KZnFeF6 (Imma)

The starting structure is that of CsZnNiF6 (Imma), with Ni replaced by Fe, and Cs replaced by K.

VASP relaxed the atoms and the lattice in PBE+U, with PBE PAW potentials (F, K_sv, Fe_pv, Zn), a 520 eV cutoff, Gaussian smearing of 0.05 eV, U = 5.3 eV on Fe d and 4×4×4 k-points along the computed cell's own vectors. r2SCAN was run once at that geometry, with no U, from the same starting spins. The spins are collinear and spin–orbit coupling is left out, so no moment has an orbital part. An atom's moment is the part within a sphere round it, so the atoms' moments needn't add up to the cell's. In a test, such moments on V to Ni lay typically 0.2 to 0.4 μB from measured ordered moments. In a test, a search of spin orders like the one below ended with antiparallel spins for three in four known antiferromagnets, and with parallel ones for seven in eight ferromagnets.

Computing times, on virtual CPUs of a shared server
Method | k-points | Work | Runs | Total CPU time
PBE+U (VASP) | 4×4×4 | 1 cell of 18 atoms, relaxed | 5 | 2.6 h
r2SCAN (VASP) | 4×4×4 | 1 cell of 18 atoms, fixed geometry | 1 | 2.3 h
A total includes any relaxation, mostly from another method's geometry, and further runs for band edges, spin states, other properties or references, whose cells and meshes can differ.

A machine-learned potential finds that the relaxed structure, once disturbed, distorts and gains about 11 meV per atom or more. The PBE+U formation energy is against the pure elements, each relaxed by the same method but with no U on Fe. It includes the fitted corrections of Wang et al. (2021) that the Materials Project uses: −0.462 eV for each F and −2.256 eV for each Fe. In a test on known compounds, such values lay typically 0.05 eV per atom from measured enthalpies, and over 0.18 in one case of ten. It doesn't show whether the crystal is stable against other compounds.

The crystal is orthorhombic (Imma). Its 18-atom cell in fractional coordinates:
a, b, c = 7.439, 7.439, 7.439 Å; α, β, γ = 121.67°, 119.36°, 89.12°
F 0.8072 0.0572 0.75
F 0.4211 0.6711 0.75
F 0.8326 0.6842 0.7602
F 0.424 0.0723 0.7398
F 0.8326 0.0723 0.1484
F 0.424 0.6842 0.3516
F 0.1928 0.9428 0.25
F 0.5789 0.3289 0.25
F 0.1674 0.3158 0.2398
F 0.576 0.9277 0.2602
F 0.1674 0.9277 0.8516
F 0.576 0.3158 0.6484
K 0.8392 0.5892 0.25
K 0.1608 0.4108 0.75
Fe 0.5 0 0.5
Fe 0 0 0
Zn 0.5 0 0
Zn 0.5 0.5 0.5

Spin moments in μB, in the same order of atoms:
PBE+U: 0.00 0.00 −0.08 0.08 −0.08 0.08 0.00 0.00 −0.08 0.08 −0.08 0.08 0.00 0.00 4.42 −4.42 0.00 0.00
r2SCAN: 0.00 0.00 −0.10 0.10 −0.10 0.10 0.00 0.00 −0.10 0.10 −0.10 0.10 0.00 0.00 4.27 −4.27 0.00 0.00

Property | Method and value
Net spin moment of the 18-atom cell | PBE+U gives 0.00 μB, r2SCAN gives 0.00 μB
Formation energy | PBE+U gives −2.760 eV/atom
Volume | PBE+U gives 16.03 Å³ per atom

In PBE+U the state given has antiparallel spins that cancel, and a gap at the computed k-points. Its spins started with sizes of 5 μB on Fe. The crystal was first relaxed from a start with parallel spins, and one other pattern of signs was then tried at that geometry. That lay 31 meV per atom of Fe below the first state, so it was relaxed in its turn and is the one given. The first had parallel spins, with a net moment of 10.00 μB for this cell. An order that wasn't tried may lie lower. The relaxation kept the symmetry of the atoms and their starting spins. Any distortions of under 0.02 Å were then averaged out.